Relaxed structures: InGa3AlP5

Films of InGa3AlP5 with (11-20) faces were cut to different thicknesses. Each has the bulk's composition, and bare surfaces. Indices refer to the conventional cell of the ordered crystal (R3m). The in-plane lattice was held at the bulk's, and all atoms relaxed.

The (11-20) surface of InGa3AlP5 (R3m), 3.9 Å film, relaxed in r2SCAN:
20
Lattice="16.2218 0.0009 0 -0.9472 6.7215 0 0 0 14.9544" pbc="T T F"
P 4.121 1.589 6.117
P 0.052 5.425 6.335
P 10.622 0.221 6.38
P 13.464 2.82 6.374
P 6.842 4.312 6.362
Al 6.112 2.24 7.137
Ga 12.697 0.805 7.225
Ga 15.537 3.408 7.227
Ga 8.911 4.917 7.205
In 2.307 6.196 7.158
Ga 16.011 0.047 7.728
Ga 9.385 1.556 7.749
Ga 12.224 4.166 7.729
In 2.781 2.835 7.796
Al 5.638 5.6 7.818
P 7.315 0.951 8.593
P 0.525 2.065 8.619
P 10.149 3.582 8.575
P 12.991 6.18 8.581
P 3.648 4.95 8.838

The (11-20) surface of InGa3AlP5 (R3m), 3.9 Å film, relaxed in PBEsol:
20
Lattice="16.1731 0.0001 0 -0.9447 6.7039 0 0 0 14.9544" pbc="T T F"
P 4.117 1.564 6.111
P 6.825 4.293 6.33
P 0.058 5.412 6.322
P 10.588 0.224 6.361
P 13.424 2.818 6.357
Ga 12.654 0.81 7.232
Al 6.09 2.238 7.165
Ga 15.489 3.405 7.239
Ga 8.879 4.908 7.212
In 2.298 6.173 7.183
Ga 15.961 0.053 7.716
Ga 9.351 1.556 7.742
Ga 12.182 4.162 7.722
In 2.771 2.821 7.772
Al 5.617 5.59 7.789
P 7.297 0.941 8.625
P 0.53 2.06 8.633
P 10.115 3.576 8.594
P 12.952 6.169 8.597
P 3.645 4.916 8.844

The (11-20) surface of InGa3AlP5 (R3m), 5.9 Å film, relaxed in r2SCAN:
30
Lattice="16.2218 0.0009 0 -0.9472 6.7215 0 0 0 16.9088" pbc="T T F"
P 3.983 1.774 6.121
P 10.49 0.342 6.349
P 13.309 2.981 6.347
P -0.17 5.647 6.322
P 6.764 4.394 6.354
In 2.272 6.179 6.673
Al 6.149 2.2 6.837
Ga 12.698 0.805 6.887
Ga 15.515 3.458 6.881
Ga 8.959 4.879 6.885
P 7.305 0.907 8.454
Ga 9.684 1.221 8.454
P 0.507 2.159 8.454
In 3.073 2.514 8.454
P 10.156 3.57 8.454
Ga 12.518 3.866 8.454
P 3.617 4.975 8.454
Al 5.973 5.25 8.454
P 12.952 6.223 8.454
Ga -0.896 6.516 8.454
Ga 12.698 0.805 10.021
Ga 15.515 3.458 10.028
Ga 8.959 4.879 10.023
Al 6.149 2.2 10.071
In 2.272 6.179 10.236
P 10.49 0.342 10.56
P 13.309 2.981 10.562
P 6.764 4.394 10.555
P -0.17 5.647 10.586
P 3.983 1.774 10.788

The (11-20) surface of InGa3AlP5 (R3m), 5.9 Å film, relaxed in PBEsol:
30
Lattice="16.1731 0.0001 0 -0.9447 6.7039 0 0 0 16.9088" pbc="T T F"
P 3.957 1.781 6.118
P 10.449 0.346 6.339
P 13.266 2.981 6.338
P 6.737 4.387 6.338
P -0.176 5.64 6.316
In 2.257 6.173 6.694
Ga 12.656 0.806 6.899
Al 6.124 2.194 6.86
Ga 15.471 3.449 6.895
Ga 8.931 4.865 6.899
P 7.294 0.887 8.454
Ga 9.668 1.203 8.454
P 0.517 2.145 8.454
In 3.074 2.501 8.454
P 10.135 3.55 8.454
Ga 12.495 3.843 8.454
P 3.612 4.96 8.454
Al 5.973 5.214 8.454
P 12.919 6.2 8.454
Ga -0.884 6.487 8.454
Ga 12.656 0.806 10.009
Al 6.124 2.194 10.049
Ga 15.471 3.449 10.014
Ga 8.931 4.865 10.01
In 2.257 6.173 10.214
P 10.449 0.346 10.569
P 13.266 2.981 10.571
P 6.737 4.387 10.571
P -0.176 5.64 10.593
P 3.957 1.781 10.791

The (11-20) surface of InGa3AlP5 (R3m), 7.8 Å film, relaxed in r2SCAN:
40
Lattice="16.2218 0.0009 0 -0.9472 6.7215 0 0 0 18.8631" pbc="T T F"
P 4.004 1.764 6.018
P -0.182 5.648 6.321
P 10.501 0.339 6.369
P 13.285 2.988 6.365
P 6.766 4.4 6.355
In 2.239 6.234 6.746
Al 6.11 2.232 6.904
Ga 12.673 0.84 7.009
Ga 15.459 3.496 6.986
Ga 8.927 4.913 6.997
In 2.986 2.586 8.22
Ga 9.63 1.278 8.364
Ga 12.451 3.929 8.374
Al 5.911 5.316 8.353
Ga 15.283 6.581 8.363
P 7.272 0.951 8.486
P 0.462 2.204 8.486
P 10.105 3.611 8.513
P 3.571 5.014 8.478
P 12.93 6.262 8.512
P 10.579 0.25 10.35
P 4.045 1.653 10.385
P 13.403 2.901 10.351
P 6.798 4.312 10.377
P -0.012 5.565 10.377
Ga 12.925 0.569 10.489
Al 6.385 1.955 10.51
Ga 15.757 3.221 10.5
Ga 9.156 4.639 10.499
In 2.513 5.947 10.643
Ga 15.933 0.136 11.877
Ga 9.4 1.552 11.866
Ga 12.2 4.201 11.854
Al 5.636 5.593 11.959
In 2.713 2.873 12.118
P 7.24 1.039 12.508
P 0.291 2.287 12.542
P 10.027 3.7 12.494
P 12.811 6.348 12.498
P 3.531 5.125 12.845

The (11-20) surface of InGa3AlP5 (R3m), 7.8 Å film, relaxed in PBEsol:
40
Lattice="16.1731 0.0001 0 -0.9447 6.7039 0 0 0 18.8631" pbc="T T F"
P 3.981 1.765 6.015
P 6.738 4.392 6.336
P -0.184 5.639 6.317
P 10.464 0.342 6.363
P 13.241 2.985 6.358
In 2.227 6.229 6.778
Al 6.077 2.233 6.94
Ga 12.632 0.842 7.031
Ga 15.411 3.491 7.008
Ga 8.892 4.903 7.017
In 2.978 2.578 8.219
Al 5.903 5.29 8.35
Ga 9.608 1.267 8.367
Ga 12.42 3.914 8.375
Ga 15.246 6.558 8.367
P 7.257 0.938 8.499
P 0.467 2.193 8.496
P 10.079 3.595 8.521
P 3.563 4.998 8.49
P 12.897 6.24 8.522
P 10.551 0.243 10.342
P 13.37 2.888 10.341
P 4.035 1.646 10.373
P 6.785 4.29 10.364
P -0.005 5.545 10.368
Ga 12.893 0.562 10.488
Al 6.375 1.938 10.513
Ga 15.718 3.206 10.496
Ga 9.136 4.619 10.496
In 2.506 5.93 10.644
Ga 9.365 1.551 11.846
Ga 12.159 4.194 11.832
Ga 15.884 0.14 11.855
Al 5.605 5.585 11.923
In 2.699 2.877 12.085
P 7.211 1.04 12.527
P 0.288 2.287 12.546
P 9.992 3.694 12.5
P 12.769 6.337 12.505
P 3.508 5.117 12.848
